Computed properties of Sc2SnO2 (I4/mmm)

The starting structure is a calculated one from the Alexandria database (agm002937991).

The geometry is from PBEsol (GPAW, 800 eV cutoff) under symmetry constraints. Values from the machine-learned potential MACE-MPA-0, r2SCAN (our DFT code) and rVV10 (our DFT code) follow a separate relaxation.

Computing times, on virtual CPUs of a shared AMD EPYC server
Method | k-points | One run
PBEsol (GPAW) | 10×10×10 | not given
rVV10 (our DFT code) | 10×10×10 | 19 s on 1 CPU
r2SCAN (our DFT code) | 10×10×10 | 24 s on 1 CPU
HSE06 (our DFT code) | 10×10×10 | 56 s on 8 CPUs
MACE-MPA-0 | n/a | under 1 s on 1 CPU
One run is the wall time to compute the 5-atom cell from scratch, at fixed geometry with those k-points, plus any analysis of its bands, orbitals and charges, which differs between methods.

The density of states is a broadened average over interpolated bands, and can be 20% or more from the value at the Fermi level itself.

The crystal is tetragonal (I4/mmm). Its primitive cell in extended XYZ format, in Å:
5
Lattice="0 -3.561 0 -3.561 0 0 1.7805 -1.7805 -6.5555" pbc="T T T"
O -1.781 -3.561 -3.278
O 0 -1.781 -3.278
Sc -1.781 -1.781 -2.267
Sc 0 -3.561 -4.289
Sn 0 0 0

Property | Method and value
Formation energy (eV/atom) | PBEsol gives −2.557, MACE-MPA-0 gives −2.575, r2SCAN gives −2.690, rVV10 gives −2.591
Volume per atom (Å³) | PBEsol gives 16.63, MACE-MPA-0 gives 17.40, r2SCAN gives 17.07, rVV10 gives 17.50
Bulk modulus (GPa) | MACE-MPA-0 gives 65, r2SCAN gives 80, rVV10 gives 72
Density of states at E_F (states/eV per atom) | PBEsol gives 0.20, r2SCAN gives 0.18, rVV10 gives 0.22
Shear modulus (GPa) | MACE-MPA-0 gives 31, r2SCAN gives 32, rVV10 gives 28
Highest phonon at Γ (cm⁻¹) | MACE-MPA-0 gives 569, r2SCAN gives 625, rVV10 gives 597

It has no band gap in PBEsol, and the states at the Fermi level are mainly Sn p and Sc d. It has none in HSE06 either.

At 0 K, PBEsol in the program VASP finds no imaginary vibration at the zone centre, though MACE-MPA-0 finds it unstable, with imaginary vibration in a supercell of 20 atoms (down to 38i cm⁻¹).